La2Cu5PdAl (Cm)

This crystal was built from La2Pd6Al (P-3m1) by replacing 83.3% of the Pd by Cu in an ordered pattern.

How was it computed?
We optimised the atoms and lattice with plane-wave r2SCAN in VASP, keeping the symmetry. For comparison we relaxed it with PBEsol (Quantum ESPRESSO) and the machine-learned potential PET-OMat-S.

Computing times, on virtual CPUs of a shared AMD EPYC server
Method | k-points | One run
r2SCAN (VASP) | 6×6×5 | not given
r2SCAN (GPAW) | 6×6×5 | 19 min on 8 CPUs
PBEsol (Quantum ESPRESSO) | 6×6×5 | not given
PET-OMat-S | n/a | under 1 s on 1 CPU
One run is the wall time to compute the 9-atom cell from scratch, at fixed geometry with those k-points, plus any analysis of its bands, orbitals and charges, which differs between methods.

The density of states is a broadened average over interpolated bands, and can be 20% or more from the value at the Fermi level itself.

Where are the atoms?
data_La2Cu5PdAl
_symmetry_space_group_name_H-M 'Cm'
_symmetry_Int_Tables_number 8
_cell_length_a 9.794
_cell_length_b 5.519
_cell_length_c 5.895
_cell_angle_alpha 90
_cell_angle_beta 90.46
_cell_angle_gamma 90
loop_
_atom_site_label
_atom_site_fract_x
_atom_site_fract_y
_atom_site_fract_z
Al1 0.0025 0 0.0059
Cu1 0.4153 0.2323 0.3356
Cu2 0.0816 0.2514 0.6558
Cu3 0.1829 0 0.343
Pd1 0.8184 0 0.6683
La1 0.3345 0 0.8403
La2 0.668 0 0.1595

What does the calculation predict?
Property | r2SCAN | PBEsol | PET-OMat-S
Formation energy (eV/atom) | −0.273 | −0.253 | −0.293
Volume per atom (Å³) | 17.70 | 17.09 | 17.96
Bulk modulus (GPa) | n/a | n/a | 81
Density of states within 0.4 eV of E_F (states/eV per atom) | 0.55 | 0.57 | n/a

It has no band gap in r2SCAN.

What is known of its stability?
At 0 K, PET-OMat-S finds it unstable, with imaginary vibration in a supercell of 72 atoms (down to 29i cm⁻¹).